Crystal record: HfNb5N6 (Cmmm)

The starting structure is that of NbN (Fm-3m), with 1/6 of the Nb replaced by Hf in one ordered arrangement.

Method
r2SCAN: meta-GGA DFT (VASP), gave the structure
PBE: plane-wave DFT (Quantum ESPRESSO), relaxed for itself
PET-OMAD-S: machine-learned potential, relaxed for itself

Computing times, on virtual CPUs of a shared server
Method | k-points | One run
r2SCAN (VASP) | 8×8×7 | not given
r2SCAN (GPAW) | 8×8×7 | 10 min on 8 CPUs
PBE (Quantum ESPRESSO) | 8×8×7 | not given
SCAN (VASP) | 8×8×7 | not given
PET-OMAD-S | n/a | under 1 s on 1 CPU
One run is the wall time to compute the 12-atom cell from scratch, at fixed geometry with those k-points, plus any analysis of its bands, orbitals and charges, which differs between methods.

A machine-learned potential finds that this structure, once disturbed, distorts and gains at least 28 meV per atom. The density of states is a broadened average over interpolated bands, and can be 20% or more from the value at the Fermi level itself.

Structure
Orthorhombic, Cmmm (No. 65), with a = 4.406 Å, b = 13.396 Å, c = 4.433 Å
N 2a (0, 0, 0), 4i (0, 0.3391, 0), 2c (0, 1/2, 1/2), 4j (0, 0.1630, 1/2)
Nb 4j (0, 0.3278, 1/2), 2d (0, 0, 1/2), 4i (0, 0.1765, 0)
Hf 2b (0, 1/2, 0)

Properties
Method | Formation energy (eV/atom) | Volume per atom (Å³) | Density of states within 0.4 eV of E_F (states/eV per atom)
r2SCAN | −1.314 | 10.90 | 0.42
PBE | −1.125 | 10.97 | 0.45
PET-OMAD-S | −1.319 | 10.69 | n/a

It has no band gap in r2SCAN, and the states at the Fermi level are mainly Nb d.

Stability
At 0 K, PET-OMAD-S finds it unstable, with imaginary vibration at the zone centre (down to 216i cm⁻¹).